Relaxed structures: InGaZnO4

Shear strain was applied to InGaZnO4 between [0001] and [1-100]. The strain is the decrease of the right angle between them, in hundredths of a radian. Indices refer to the conventional cell of the ordered crystal (R3m). Only the atoms relaxed in the strained cells.

InGaZnO4 (R3m), +1.12% shear strain between [0001] and [1-100], relaxed in PBEsol (VASP):
{"group": "Cm", "cell": {"a": 5.746, "b": 3.318, "c": 8.79, "beta": 101.94}, "sites": [["Ga", "2a", 0.2868, 0.5, 0.3613], ["In", "2a", 0.0046, 0, 0.009], ["O", "2a", 0.1208, 0, 0.3633], ["O", "2a", 0.2117, 0.5, 0.1338], ["O", "2a", 0.298, 0, 0.8854], ["O", "2a", 0.362, 0.5, 0.5909], ["Zn", "2a", 0.2161, 0, 0.6563]]}

InGaZnO4 (R3m), +2.25% shear strain between [0001] and [1-100], relaxed in PBEsol (VASP):
{"group": "Cm", "cell": {"a": 5.747, "b": 3.318, "c": 8.769, "beta": 101.32}, "sites": [["Ga", "2a", 0.2865, 0.5, 0.3613], ["In", "2a", 0.0064, 0, 0.009], ["O", "2a", 0.1204, 0, 0.3633], ["O", "2a", 0.2123, 0.5, 0.1338], ["O", "2a", 0.3011, 0, 0.8854], ["O", "2a", 0.36, 0.5, 0.5909], ["Zn", "2a", 0.2132, 0, 0.6564]]}

InGaZnO4 (R3m), +3.38% shear strain between [0001] and [1-100], relaxed in PBEsol (VASP):
{"group": "Cm", "cell": {"a": 5.747, "b": 3.318, "c": 8.749, "beta": 100.7}, "sites": [["Ga", "2a", 0.2863, 0.5, 0.3613], ["In", "2a", 0.0081, 0, 0.009], ["O", "2a", 0.1201, 0, 0.3633], ["O", "2a", 0.2128, 0.5, 0.1338], ["O", "2a", 0.304, 0, 0.8852], ["O", "2a", 0.3583, 0.5, 0.5909], ["Zn", "2a", 0.2105, 0, 0.6565]]}
